Computed properties of Ti2HfGa5 (I4mm)

This crystal was built from Sc2HfGa5 (I4mm) by replacing Sc by Ti.

How was it computed?
Our DFT code relaxed the cell in PBEsol, with our DFT code's soft PAW datasets, plane waves to 420 eV, Gaussian smearing of 0.1 eV. That geometry also served for the hybrid HSE06 (our DFT code). A copy was also relaxed with the machine-learned potential PET-OMat-S and LDA (GPAW).

Computing times, on virtual CPUs of a shared AMD EPYC server
Method | k-points | One run
PBEsol (our DFT code) | 7×7×7 | 36 s on 1 CPU
LDA (GPAW) | 7×7×7 | not given
r2SCAN (our DFT code) | 7×7×7 | 40 s on 1 CPU
HSE06 (our DFT code) | 6×6×6 | 65 s on 4 CPUs
PET-OMat-S | n/a | under 1 s on 1 CPU
PBEsol+DMFT (w2dynamics) | 8×8×8 | not given
One run is the wall time to compute the 8-atom cell from scratch, at fixed geometry with those k-points, plus any analysis of its bands, orbitals and charges, which differs between methods. DMFT's k-points and times are for primitive cells, which can have fewer atoms, and one run covers its bands and all the iterations of its loop.

A machine-learned potential finds that this structure, once disturbed, distorts and gains at least 27 meV per atom. PBEsol: This metal's shear constants change too much with the k-mesh or smearing to give. HSE06 tends to make a metal's bands too wide and its moments too large, so a GGA is often nearer to measurement. The density of states is a broadened average over interpolated bands, and can be 20% or more from the value at the Fermi level itself.

What does the calculation predict?
Property | Method and value
Formation energy (eV/atom) | PBEsol gives −0.399, PET-OMat-S gives −0.333, LDA gives −0.406
Volume per atom (Å³) | PBEsol gives 16.04, PET-OMat-S gives 16.84, LDA gives 15.65
Density of states at E_F (states/eV per atom) | PBEsol gives 0.54, HSE06 gives 0.43, LDA gives 0.53
Highest phonon at Γ (cm⁻¹) | PBEsol gives 262, PET-OMat-S gives 248

It has no band gap in PBEsol, and the states at the Fermi level are mainly Ti d and Ga p. It has none in HSE06 either. Dynamical mean-field theory (PBEsol+DMFT in w2dynamics; U = 3.7 eV and J = 0.57 eV on Ti d) describes the paramagnet at 600 K. Such results depend on U and J. The paramagnet is a Fermi liquid. It has a mass enhancement of 1.1 and no large unscreened d moment.

What is known of its stability?
At 0 K, PBEsol finds it unstable against strain.

Where are the atoms?
The crystal is tetragonal (I4mm). Its primitive cell in POSCAR format:
Ti2HfGa5
1.0
-3.0341 3.0341 3.4857
3.0341 -3.0341 3.4857
3.0341 3.0341 -3.4857
Ti Ga Hf
2 5 1
Direct
0.4933 0.9933 0.5
0.9933 0.4933 0.5
0.5219 0.5219 0
0.4532 0.024 0
0.4532 0.4532 0.4292
0.024 0.4532 0
0.024 0.024 0.5708
0.9184 0.9184 0